Relaxed structures: RuIn3

Films of RuIn3 with (001) faces were cut to different thicknesses. Each has the bulk's composition, and bare surfaces. The in-plane lattice was held at the bulk's, and all atoms relaxed.

The (001) surface of RuIn3 (P42/mnm), 3.6 Å film, relaxed in r2SCAN (VASP):
8
Lattice="7.0301 0 0 0 7.0301 0 0 0 16.435" pbc="T T F"
In 1.214 2.301 6.325
In 5.816 4.729 6.325
In 0 0 8.218
Ru 6.2 2.685 8.218
In 3.515 3.515 8.218
Ru 0.83 4.345 8.218
In 1.214 2.301 10.11
In 5.816 4.729 10.11

The (001) surface of RuIn3 (P42/mnm), 3.6 Å film, relaxed in PBEsol (Quantum ESPRESSO):
8
Lattice="6.9734 0 0 0 6.9734 0 0 0 16.435" pbc="T T F"
In 1.212 2.275 6.363
In 5.761 4.699 6.363
In 0 0 8.218
Ru 6.141 2.655 8.218
In 3.487 3.487 8.218
Ru 0.832 4.319 8.218
In 1.212 2.275 10.072
In 5.761 4.699 10.072

The (001) surface of RuIn3 (P42/mnm), 7.2 Å film, relaxed in r2SCAN (VASP):
16
Lattice="7.0301 0 0 0 7.0301 0 0 0 20.0529" pbc="T T F"
In 1.135 2.38 6.582
In 5.895 4.65 6.582
In 0 0 8.03
In 3.515 3.515 8.03
Ru 5.993 2.478 8.3
Ru 1.037 4.552 8.3
In 4.609 1.094 10.034
In 1.094 2.421 10.019
In 5.936 4.609 10.019
In 2.421 5.936 10.034
Ru 2.478 1.037 11.753
Ru 4.552 5.993 11.753
In 0 0 12.023
In 3.515 3.515 12.023
In 4.65 1.135 13.471
In 2.38 5.895 13.471

The (001) surface of RuIn3 (P42/mnm), 7.2 Å film, relaxed in PBEsol (Quantum ESPRESSO):
16
Lattice="6.9734 0 0 0 6.9734 0 0 0 20.0529" pbc="T T F"
In 1.13 2.357 6.595
In 5.844 4.616 6.595
In 0 0 8.064
In 3.487 3.487 8.064
Ru 5.957 2.471 8.309
Ru 1.016 4.503 8.309
In 4.581 1.094 10.03
In 1.094 2.393 10.023
In 5.879 4.581 10.023
In 2.393 5.879 10.03
Ru 2.471 1.016 11.744
Ru 4.503 5.957 11.744
In 0 0 11.989
In 3.487 3.487 11.989
In 4.616 1.13 13.458
In 2.357 5.844 13.458

The (001) surface of RuIn3 (P42/mnm), 10.9 Å film, relaxed in r2SCAN (VASP):
24
Lattice="7.0301 0 0 0 7.0301 0 0 0 23.6708" pbc="T T F"
In 1.105 2.41 6.553
In 5.925 4.62 6.553
In 0 0 7.995
In 3.515 3.515 7.995
Ru 5.971 2.456 8.288
Ru 1.059 4.574 8.288
In 1.116 2.399 9.936
In 5.914 4.631 9.936
In 4.596 1.081 10.066
In 2.434 5.949 10.066
In 0 0 11.835
Ru 2.435 1.08 11.835
In 3.515 3.515 11.835
Ru 4.595 5.95 11.835
In 4.596 1.081 13.604
In 2.434 5.949 13.604
In 1.116 2.399 13.735
In 5.914 4.631 13.735
Ru 5.971 2.456 15.383
Ru 1.059 4.574 15.383
In 0 0 15.676
In 3.515 3.515 15.676
In 1.105 2.41 17.118
In 5.925 4.62 17.118

The (001) surface of RuIn3 (P42/mnm), 10.9 Å film, relaxed in PBEsol (Quantum ESPRESSO):
24
Lattice="6.9734 0 0 0 6.9734 0 0 0 23.6708" pbc="T T F"
In 1.105 2.382 6.584
In 5.868 4.592 6.584
In 0 0 8.05
In 3.487 3.487 8.05
Ru 5.942 2.455 8.314
Ru 1.032 4.518 8.314
In 1.12 2.366 9.958
In 5.853 4.607 9.958
In 4.565 1.078 10.072
In 2.409 5.895 10.072
In 0 0 11.835
Ru 2.43 1.057 11.835
In 3.487 3.487 11.835
Ru 4.543 5.917 11.835
In 4.565 1.078 13.599
In 2.409 5.895 13.599
In 1.12 2.366 13.713
In 5.853 4.607 13.713
Ru 5.942 2.455 15.357
Ru 1.032 4.518 15.357
In 0 0 15.621
In 3.487 3.487 15.621
In 1.105 2.382 17.086
In 5.868 4.592 17.086
